Relaxed structures: Ca2ZnN2

Films of Ca2ZnN2 with (100) faces were cut to different thicknesses. Each has the bulk's composition, and bare surfaces. The in-plane lattice was held at the bulk's, and all atoms relaxed.

Ca2ZnN2 (I4/mmm), relaxed in LDA (CP2K):
{"group": "I4/mmm", "cell": {"a": 3.516, "c": 12.334}, "sites": [["Ca", "4e", 0, 0, 0.3376], ["N", "4e", 0, 0, 0.1467], ["Zn", "2a", 0, 0, 0]]}

The (100) surface of Ca2ZnN2 (I4/mmm), 3.6 Å film, relaxed in r2SCAN (VASP):
10
Lattice="12.557 0 0 0 3.5779 0 0 0 14.775" pbc="T T F"
Ca 2.808 1.789 6.132
Ca 9.749 1.789 6.132
Zn 0 0 7.017
N 1.819 0 6.993
N 10.738 0 6.993
N 4.459 1.789 7.782
Zn 6.278 1.789 7.758
N 8.098 1.789 7.782
Ca 3.47 0 8.643
Ca 9.087 0 8.643

The (100) surface of Ca2ZnN2 (I4/mmm), 3.6 Å film, relaxed in PBEsol (VASP):
10
Lattice="12.4621 0 0 0 3.5498 0 0 0 14.775" pbc="T T F"
Ca 2.786 1.775 6.135
Ca 9.676 1.775 6.135
Zn 0 0 7.033
N 1.814 0 7.007
N 10.648 0 7.007
Zn 6.231 1.775 7.742
N 4.417 1.775 7.768
N 8.045 1.775 7.768
Ca 3.445 0 8.64
Ca 9.017 0 8.64

The (100) surface of Ca2ZnN2 (I4/mmm), 3.6 Å film, relaxed in LDA (CP2K):
10
Lattice="12.3349 0 0 0 3.5155 0 0 0 14.775" pbc="T T F"
Ca 2.773 1.758 6.121
Ca 9.562 1.758 6.121
Zn 0 0 7.032
N 1.801 0 7.005
N 10.534 0 7.005
Zn 6.167 1.758 7.743
N 4.367 1.758 7.77
N 7.968 1.758 7.77
Ca 3.394 0 8.654
Ca 8.941 0 8.654

The (100) surface of Ca2ZnN2 (I4/mmm), 5.3 Å film, relaxed in r2SCAN (VASP):
15
Lattice="12.557 0 0 0 3.5779 0 0 0 16.5501" pbc="T T F"
Zn 6.278 1.789 6.341
Ca 2.286 1.789 6.613
N 4.481 1.789 6.648
N 8.076 1.789 6.648
Ca 10.271 1.789 6.613
Zn 0 0 8.275
N 1.87 0 8.275
Ca 4.492 0 8.275
Ca 8.065 0 8.275
N 10.687 0 8.275
Ca 2.286 1.789 9.937
N 4.481 1.789 9.902
N 8.076 1.789 9.902
Ca 10.271 1.789 9.937
Zn 6.278 1.789 10.209

The (100) surface of Ca2ZnN2 (I4/mmm), 5.3 Å film, relaxed in PBEsol (VASP):
15
Lattice="12.4621 0 0 0 3.5498 0 0 0 16.5501" pbc="T T F"
Zn 6.231 1.775 6.366
Ca 2.262 1.775 6.626
Ca 10.2 1.775 6.626
N 4.436 1.775 6.659
N 8.026 1.775 6.659
Zn 0 0 8.275
N 1.867 0 8.275
Ca 4.452 0 8.275
Ca 8.01 0 8.275
N 10.595 0 8.275
Ca 2.262 1.775 9.925
N 4.436 1.775 9.891
N 8.026 1.775 9.891
Ca 10.2 1.775 9.925
Zn 6.231 1.775 10.184

The (100) surface of Ca2ZnN2 (I4/mmm), 5.3 Å film, relaxed in LDA (CP2K):
15
Lattice="12.3349 0 0 0 3.5155 0 0 0 16.5501" pbc="T T F"
Zn 6.167 1.758 6.381
Ca 2.217 1.758 6.624
Ca 10.118 1.758 6.624
N 4.386 1.758 6.674
N 7.949 1.758 6.674
Zn 0 0 8.275
N 1.854 0 8.275
Ca 4.408 0 8.275
Ca 7.927 0 8.275
N 10.481 0 8.275
Ca 2.217 1.758 9.926
N 4.386 1.758 9.876
N 7.949 1.758 9.876
Ca 10.118 1.758 9.926
Zn 6.167 1.758 10.169

The (100) surface of Ca2ZnN2 (I4/mmm), 7.1 Å film, relaxed in r2SCAN (VASP):
20
Lattice="12.557 0 0 0 3.5779 0 0 0 18.3251" pbc="T T F"
Ca 2.386 1.789 6.458
Ca 10.171 1.789 6.458
Zn 6.278 1.789 6.641
N 4.495 1.789 6.935
N 8.062 1.789 6.935
Zn 0 0 7.86
N 1.835 0 7.893
N 10.722 0 7.893
Ca 4.336 0 8.418
Ca 8.221 0 8.418
Ca 1.943 1.789 9.907
Ca 10.614 1.789 9.907
N 4.444 1.789 10.433
N 8.113 1.789 10.433
Zn 6.278 1.789 10.465
N 1.783 0 11.39
N 10.774 0 11.39
Zn 0 0 11.684
Ca 3.892 0 11.867
Ca 8.665 0 11.867

The (100) surface of Ca2ZnN2 (I4/mmm), 7.1 Å film, relaxed in PBEsol (VASP):
20
Lattice="12.4621 0 0 0 3.5498 0 0 0 18.3251" pbc="T T F"
Ca 2.359 1.775 6.471
Ca 10.103 1.775 6.471
Zn 6.231 1.775 6.685
N 4.449 1.775 6.954
N 8.013 1.775 6.954
Zn 0 0 7.877
N 1.832 0 7.897
N 10.631 0 7.897
Ca 4.294 0 8.428
Ca 8.168 0 8.428
Ca 1.937 1.775 9.898
Ca 10.525 1.775 9.898
N 4.4 1.775 10.428
Zn 6.231 1.775 10.448
N 8.063 1.775 10.428
N 1.782 0 11.371
N 10.68 0 11.371
Zn 0 0 11.641
Ca 3.872 0 11.854
Ca 8.59 0 11.854

The (100) surface of Ca2ZnN2 (I4/mmm), 7.1 Å film, relaxed in LDA (CP2K):
20
Lattice="12.3349 0 0 0 3.5155 0 0 0 18.3251" pbc="T T F"
Ca 2.319 1.758 6.484
Ca 10.016 1.758 6.484
Zn 6.167 1.758 6.697
N 4.397 1.758 6.964
N 7.938 1.758 6.964
Zn 0 0 7.909
N 1.819 0 7.931
N 10.516 0 7.931
Ca 4.257 0 8.437
Ca 8.078 0 8.437
Ca 1.91 1.758 9.888
Ca 10.424 1.758 9.888
N 4.349 1.758 10.394
Zn 6.167 1.758 10.416
N 7.986 1.758 10.394
N 1.77 0 11.361
N 10.565 0 11.361
Zn 0 0 11.628
Ca 3.848 0 11.841
Ca 8.487 0 11.841
